Relaxed structures: ThCN

In ThCN, one Th atom in 8 was replaced by Zr or Ba. All runs used one cell of 24 atoms, in which the atoms and the lattice relaxed.

ThCN (C2/m), relaxed in r2SCAN:
{"group": "C2/m", "cell": {"a": 7.023, "b": 3.959, "c": 7.323, "beta": 95.21}, "sites": [["C", "4i", 0.0399, 0.5, 0.4269], ["N", "4i", 0.1528, 0, 0.8766], ["Th", "4i", 0.1827, 0, 0.2007]]}

ThCN (C2/m), relaxed in PBEsol:
{"group": "C2/m", "cell": {"a": 6.929, "b": 3.945, "c": 7.249, "beta": 94.05}, "sites": [["C", "4i", 0.0293, 0.5, 0.4196], ["N", "4i", 0.1563, 0, 0.8771], ["Th", "4i", 0.1793, 0, 0.2008]]}

ThCN (C2/m), relaxed in r2SCAN+D3(BJ):
{"group": "C2/m", "cell": {"a": 7.002, "b": 3.949, "c": 7.305, "beta": 95.1}, "sites": [["C", "4i", 0.0388, 0.5, 0.426], ["N", "4i", 0.153, 0, 0.8765], ["Th", "4i", 0.1823, 0, 0.201]]}

Zr substituting for Th in ThCN (C2/m), 1 in 8, relaxed in r2SCAN:
24
Lattice="0 -7.8413 0 -6.9266 -3.9206 -0.0314 0.4773 3.9206 -7.2229" pbc="T T T"
N -4.123 -5.851 -6.377
N -0.643 -3.921 -6.351
N -4.123 -1.991 -6.377
N -0.658 0 -6.387
Th -5.306 -7.841 -5.788
Th -1.83 -5.873 -5.802
Th -5.322 -3.921 -5.789
Th -1.83 -1.969 -5.802
C -2.968 -3.921 -4.202
C -2.98 0 -4.231
C -6.457 -5.96 -4.066
C -6.457 -1.881 -4.066
C -3.441 -7.841 -3.068
C -0.136 -6.308 -3.059
C -3.459 -3.921 -3.053
C -0.136 -1.533 -3.059
Th -4.586 -5.894 -1.505
Th -1.13 -3.921 -1.509
Th -4.586 -1.948 -1.505
Zr -1.08 0 -1.297
N -5.802 -7.841 -0.969
N -2.249 -5.958 -0.937
N -5.842 -3.921 -0.917
N -2.249 -1.883 -0.937

Ba substituting for Th in ThCN (C2/m), 1 in 8, spin-polarized, relaxed in r2SCAN:
24
Lattice="0 -8.0372 0 -6.955 -4.0186 -0.2669 0.2343 4.0186 -7.511" pbc="T T T"
N -4.45 -6.011 -6.736
N -4.45 -2.026 -6.736
N -0.933 0 -6.638
N -0.953 -4.019 -6.54
Th -5.631 -8.037 -6.213
Th -5.62 -4.019 -6.191
Th -2.123 -6.016 -6.118
Th -2.123 -2.022 -6.118
C -3.316 0 -4.582
C -3.351 -4.019 -4.519
C 0.091 -1.989 -4.42
C 0.091 1.989 -4.42
C -6.676 -9.809 -3.476
C -6.676 -6.265 -3.476
C -3.656 -8.037 -3.377
C -3.374 -4.019 -3.266
Ba -1.098 0 -1.852
Th -4.582 -6.017 -1.615
Th -4.582 -2.02 -1.615
Th -1.119 -4.019 -1.499
N -5.764 -8.037 -1.007
N -5.607 -4.019 -1.042
N -2.374 -5.882 -0.939
N -2.374 -2.155 -0.939

Ba substituting for Th in ThCN (C2/m), 1 in 8, spin-polarized, relaxed in PBEsol:
24
Lattice="0 -7.9664 0 -6.8889 -3.9832 -0.255 0.2406 3.9832 -7.3968" pbc="T T T"
N -4.398 -5.959 -6.63
N -4.398 -2.007 -6.63
N -0.921 0 -6.524
N -0.941 -3.983 -6.437
Th -5.568 -7.966 -6.104
Th -5.557 -3.983 -6.082
Th -2.096 -5.962 -6.005
Th -2.096 -2.004 -6.005
C -3.311 -3.983 -4.455
C -3.29 0 -4.527
C 0.114 -1.979 -4.374
C 0.114 1.979 -4.374
C -6.625 -9.721 -3.402
C -6.625 -6.212 -3.402
C -3.618 -7.966 -3.309
C -3.341 -3.983 -3.193
Ba -1.086 0 -1.803
Th -4.539 -5.966 -1.602
Th -4.539 -2.001 -1.602
Th -1.104 -3.983 -1.486
N -5.709 -7.966 -0.998
N -5.555 -3.983 -1.031
N -2.345 -5.838 -0.925
N -2.345 -2.128 -0.925
